Crystal record: AgAlHfSe4 (I-4)

AgAlHfSe4 was modelled from AgAlSnSe4 (I-4) by replacing Sn by Hf.

The geometry is from HSE06 (VASP, 450 eV cutoff) under symmetry constraints. Single-point runs followed with SCAN+rVV10 (VASP). Values from r2SCAN (VASP) and the machine-learned potential PET-OMAD-S follow a separate relaxation.

Computing times, on virtual CPUs of a shared AMD EPYC server
Method | k-points | One run
HSE06 (VASP) | 3×3×3 | 6.4 min on 6 CPUs
r2SCAN (VASP) | 6×6×6 | 3 min on 1 CPU
SCAN+rVV10 (VASP) | 6×6×6 | 4.8 min on 1 CPU
SCAN (VASP) | 6×6×6 | 5.2 min on 1 CPU
HSE03 (VASP) | 3×3×3 | 5 min on 4 CPUs
PET-OMAD-S | n/a | under 1 s on 1 CPU
One run is the wall time to compute the 7-atom cell from scratch, at fixed geometry with those k-points, plus any analysis of its bands, orbitals and charges, which differs between methods. Semilocal runs correct the energies, forces and stresses of HSE06 (VASP) for a coarse k-mesh, and a single run's time leaves them out.

SCAN+rVV10 is the meta-GGA SCAN with nonlocal correlation for dispersion forces. SCAN+rVV10 typically makes a semiconductor's gap 0.8 eV too narrow. The HSE06 k-mesh is coarse, which can put its gap about 0.05 eV off.

data_AgAlHfSe4
_symmetry_space_group_name_H-M 'I-4'
_symmetry_Int_Tables_number 82
_cell_length_a 6.032
_cell_length_b 6.032
_cell_length_c 10.937
_cell_angle_alpha 90
_cell_angle_beta 90
_cell_angle_gamma 90
loop_
_atom_site_label
_atom_site_fract_x
_atom_site_fract_y
_atom_site_fract_z
Al1 0.5 0 0.25
Se1 0.2731 0.2502 0.1352
Ag1 0 0 0
Hf1 0 0 0.5

Hf has 4 Se at 2.52 Å; Al has 4 Se at 2.39 Å; Ag has 4 Se at 2.68 Å.

At 0 K, PET-OMAD-S finds no imaginary vibration in a supercell of 56 atoms.

Band gap (eV): HSE06 gives 2.68, r2SCAN gives 2.08, SCAN+rVV10 gives 2.06
Formation energy (eV/atom): HSE06 gives −0.940, r2SCAN gives −0.939, PET-OMAD-S gives −0.715
Volume per atom (Å³): HSE06 gives 28.42, r2SCAN gives 27.98, PET-OMAD-S gives 26.69
Bulk modulus (GPa): PET-OMAD-S gives 27
Harmonic-mean electron mass (m_e): HSE06 gives 0.684, r2SCAN gives 0.729, SCAN+rVV10 gives 0.736
Harmonic-mean hole mass (m_e): HSE06 gives 1.19, r2SCAN gives 1.28, SCAN+rVV10 gives 1.26

In HSE06 the gap is indirect.